Relaxed structures: Ba6PtNi

Films of Ba6PtNi were cut with (10-10) or (11-20) faces. Each has the bulk's composition, and bare surfaces. Indices refer to the conventional cell of the ordered crystal (P-31c). The in-plane lattice was held at the bulk's, and all atoms relaxed.

Ba6PtNi (P-31c), relaxed in PBEsol:
{"group": "P-31c", "cell": {"a": 7.604, "c": 14.461}, "sites": [["Ba", "12i", 0.0114, 0.332, 0.1246], ["Ni", "2b", 0, 0, 0], ["Pt", "2c", "1/3", "2/3", 0.25]]}

The (10-10) surface of Ba6PtNi (P-31c), 13.2 Å film, relaxed in r2SCAN:
32
Lattice="7.8004 0 0 0 14.8947 0 0 0 23.9759" pbc="T T F"
Ba 2.237 1.815 6.356
Ba 5.563 5.632 6.356
Ba 2.699 9.061 6.397
Ba 5.101 13.281 6.397
Pt 0 3.724 6.886
Ni 3.992 7.461 8.465
Ni 3.809 14.881 8.465
Ba 6.248 1.894 8.621
Ba 1.553 5.553 8.621
Ba 6.394 9.395 8.727
Ba 1.406 12.947 8.727
Ba 2.483 9.29 10.709
Ba 5.318 13.052 10.709
Ba 2.62 1.83 10.804
Ba 5.18 5.618 10.804
Pt 0 11.171 10.966
Pt 3.9 3.724 13.01
Ba 6.521 9.277 13.172
Ba 1.28 13.065 13.172
Ba 6.383 1.842 13.267
Ba 1.417 5.605 13.267
Ba 2.494 1.948 15.249
Ba 5.306 5.499 15.249
Ba 2.348 9.341 15.355
Ba 5.453 13.001 15.355
Ni 0.091 0.014 15.511
Ni 7.709 7.434 15.511
Pt 3.9 11.171 17.09
Ba 6.6 1.614 17.579
Ba 1.201 5.834 17.579
Ba 6.137 9.263 17.619
Ba 1.663 13.08 17.619

The (10-10) surface of Ba6PtNi (P-31c), 13.2 Å film, relaxed in PBEsol:
32
Lattice="7.6042 0 0 0 14.4614 0 0 0 23.9759" pbc="T T F"
Ba 2.274 1.78 6.497
Ba 5.33 5.451 6.497
Ba 2.59 8.831 6.531
Ba 5.014 12.861 6.531
Pt 0 3.615 6.935
Ni 3.868 7.247 8.561
Ni 3.736 14.445 8.561
Ba 6.161 1.827 8.737
Ba 1.443 5.404 8.737
Ba 6.253 9.11 8.771
Ba 1.351 12.582 8.771
Ba 2.464 9.02 10.745
Ba 5.14 12.672 10.745
Ba 2.568 1.779 10.839
Ba 5.036 5.451 10.839
Pt 0 10.846 10.963
Pt 3.802 3.615 13.012
Ba 6.37 9.01 13.137
Ba 1.234 12.682 13.137
Ba 6.266 1.79 13.231
Ba 1.338 5.441 13.231
Ba 2.451 1.879 15.205
Ba 5.153 5.352 15.205
Ba 2.359 9.058 15.238
Ba 5.245 12.634 15.238
Ni 0.066 0.017 15.415
Ni 7.539 7.214 15.415
Pt 3.802 10.846 17.041
Ba 6.392 1.6 17.444
Ba 1.212 5.631 17.444
Ba 6.076 9.01 17.479
Ba 1.528 12.682 17.479
